Relaxed structures: BaSrTi2O6

In BaSrTi2O6, every Sr atom was replaced by Ca or Pb. Each began in the structure of BaSrTi2O6, and the atoms and the lattice relaxed within its symmetry.

BaSrTi2O6 (P4mm), relaxed in PBE (VASP):
{"group": "P4mm", "cell": {"a": 5.617, "c": 4.077}, "sites": [["Ba", "1b", 0.5, 0.5, 0.418], ["O", "2c", 0, 0.5, 0.449], ["O", "4d", 0.2466, 0.2466, 0.9406], ["Sr", "1a", 0, 0, 0.4006], ["Ti", "2c", 0, 0.5, 0.9006]]}

BaPbTi2O6 (P4mm), relaxed in PBE (VASP):
{"group": "P4mm", "cell": {"a": 5.498, "c": 4.722}, "sites": [["Ba", "1b", 0.5, 0.5, 0.3834], ["O", "2c", 0, 0.5, 0.5001], ["O", "4d", 0.25, 0.25, 0.966], ["Pb", "1a", 0, 0, 0.2877], ["Ti", "2c", 0, 0.5, 0.8724]]}

BaCaTi2O6 (P4mm), held on the lattice of BaSrTi2O6, relaxed in PBE (VASP):
{"group": "P4mm", "cell": {"a": 5.617, "c": 4.077}, "sites": [["Ba", "1b", 0.5, 0.5, 0.4251], ["Ca", "1a", 0, 0, 0.3123], ["O", "2c", 0, 0.5, 0.4568], ["O", "4d", 0.2458, 0.2458, 0.9567], ["Ti", "2c", 0, 0.5, 0.9012]]}
